Computed properties of ScAlB4 (Pmmm)

ScAlB4 was modelled from ZrAlB4 (Pmmm; itself made from ZrB2 by substitution) by replacing Zr by Sc.

Method
PBE: plane-wave DFT (VASP), gave the structure
PET-OMat-S: machine-learned potential, relaxed for itself

Computing times, on virtual CPUs of a shared server
Method | k-points | One run
PBE (VASP) | 13×11×7 | 2.8 min on 1 CPU
PET-OMat-S | n/a | under 1 s on 1 CPU
One run is the wall time to compute the 6-atom cell from scratch, at fixed geometry with those k-points, plus any analysis of its bands, orbitals and charges, which differs between methods.

The density of states is a broadened average over interpolated bands, and can be 20% or more from the value at the Fermi level itself.

Properties
Method | Formation energy (eV/atom) | Volume per atom (Å³) | Bulk modulus (GPa) | Density of states at E_F (states/eV per atom)
PBE | −0.448 | 9.23 | n/a | 0.24
PET-OMat-S | −0.457 | 9.16 | 182 | n/a

It has no band gap in PBE, and the states at the Fermi level are mainly Sc d and B p.

Stability
At 0 K, PET-OMat-S finds no imaginary vibration in a supercell of 48 atoms.

Structure
data_ScAlB4
_symmetry_space_group_name_H-M 'Pmmm'
_symmetry_Int_Tables_number 47
_cell_length_a 3.097
_cell_length_b 3.395
_cell_length_c 5.268
_cell_angle_alpha 90
_cell_angle_beta 90
_cell_angle_gamma 90
loop_
_atom_site_label
_atom_site_fract_x
_atom_site_fract_y
_atom_site_fract_z
B1 0 0.5 0.329
B2 0.5 0.5 0.1633
Al1 0 0 0
Sc1 0.5 0 0.5